Monoclinic La2Cr2SiO9 from first principles

The starting structure is that of La2Ti2SiO9 (C2/m), with Ti replaced by Cr.

Method
VASP relaxed the atoms and the lattice in PBE+U, with PBE PAW potentials (O, Si, Cr_pv, La), a 520 eV cutoff, Gaussian smearing of 0.05 eV, U = 3.7 eV on Cr d and 4×4×3 k-points along the computed cell's own vectors. r2SCAN was run once at that geometry, with no U, from the same starting spins. Its potential for Cr has the 3p shell in the core. The spins are collinear and spin–orbit coupling is left out, so no moment has an orbital part. An atom's moment is the part within a sphere round it, so the atoms' moments needn't add up to the cell's. In a test, such moments on V to Ni lay typically 0.2 to 0.4 μB from measured ordered moments. In a test, a search of spin orders like the one below ended with antiparallel spins for three in four known antiferromagnets, and with parallel ones for seven in eight ferromagnets.

Computing times, on virtual CPUs of a shared server
Method | k-points | Work | Runs | Total CPU time
PBE+U (VASP) | 4×4×3 | 1 cell of 28 atoms, relaxed | 5 | 9 h
r2SCAN (VASP) | 4×4×3 | 1 cell of 28 atoms, fixed geometry | 1 | 3 h
A total includes any relaxation, mostly from another method's geometry, and further runs for band edges, spin states, other properties or references, whose cells and meshes can differ.

The PBE+U formation energy is against the pure elements, each relaxed by the same method but with no U on Cr. It includes the fitted corrections of Wang et al. (2021) that the Materials Project uses: −0.687 eV for each O and −1.999 eV for each Cr. In a test on known compounds, such values lay typically 0.05 eV per atom from measured enthalpies, and over 0.18 in one case of ten. It doesn't show whether the crystal is stable against other compounds.

Results
Net spin moment of the 28-atom cell: PBE+U gives 8.00 μB, r2SCAN gives 8.00 μB
Formation energy: PBE+U gives −3.023 eV/atom
Volume: PBE+U gives 12.34 Å³ per atom

In PBE+U the state given has parallel spins, and a gap at the computed k-points. Its spins started with sizes of 4 μB on Cr. The crystal was first relaxed from a start with parallel spins, and two other patterns of signs were then tried at that geometry. The first state is the one given. The nearest other had antiparallel spins that cancel, and lay 11 meV per atom of Cr above it. An order that wasn't tried may lie lower. The relaxation kept the symmetry of the atoms and their starting spins. Any distortions of under 0.02 Å were then averaged out.

Structure
The crystal is monoclinic (C2/m). Its 28-atom cell in POSCAR format:
La2Cr2SiO9
1.0
8.5323 -2.8803 0.0262
8.5323 2.8803 0.0262
-2.7725 0 7.0208
O Si Cr La
18 2 4 4
Direct
0.3705 0.8654 0.0133
0.5812 0.1023 0.5251
0.3473 0.3473 0.2433
0.244 0.244 0.8718
0.5279 0.5279 0.1851
0.6527 0.6527 0.7567
0.0229 0.0229 0.1791
0.7175 0.2825 0.5
0.1023 0.5812 0.5251
0.6295 0.1346 0.9867
0.8654 0.3705 0.0133
0.4721 0.4721 0.8149
0.756 0.756 0.1282
0.4188 0.8977 0.4749
0.9771 0.9771 0.8209
0.2825 0.7175 0.5
0.8977 0.4188 0.4749
0.1346 0.6295 0.9867
0.3394 0.3394 0.0207
0.6606 0.6606 0.9793
0.2469 0.7531 0
0.4154 0.4154 0.5379
0.5846 0.5846 0.4621
0.7531 0.2469 0
0.208 0.208 0.2963
0.792 0.792 0.7037
0.1033 0.1033 0.7002
0.8967 0.8967 0.2998

Spin moments in μB, in the same order of atoms:
PBE+U: −0.01 −0.06 −0.01 −0.01 −0.20 −0.01 −0.17 −0.04 −0.06 −0.01 −0.01 −0.20 −0.01 −0.06 −0.17 −0.04 −0.06 −0.01 0.00 0.00 2.47 2.08 2.08 2.47 0.01 0.01 0.00 0.00
r2SCAN: 0.00 −0.05 0.00 0.00 −0.17 0.00 −0.09 −0.02 −0.05 0.00 0.00 −0.17 0.00 −0.05 −0.09 −0.02 −0.05 0.00 0.00 0.00 2.34 1.98 1.98 2.34 0.02 0.02 0.01 0.01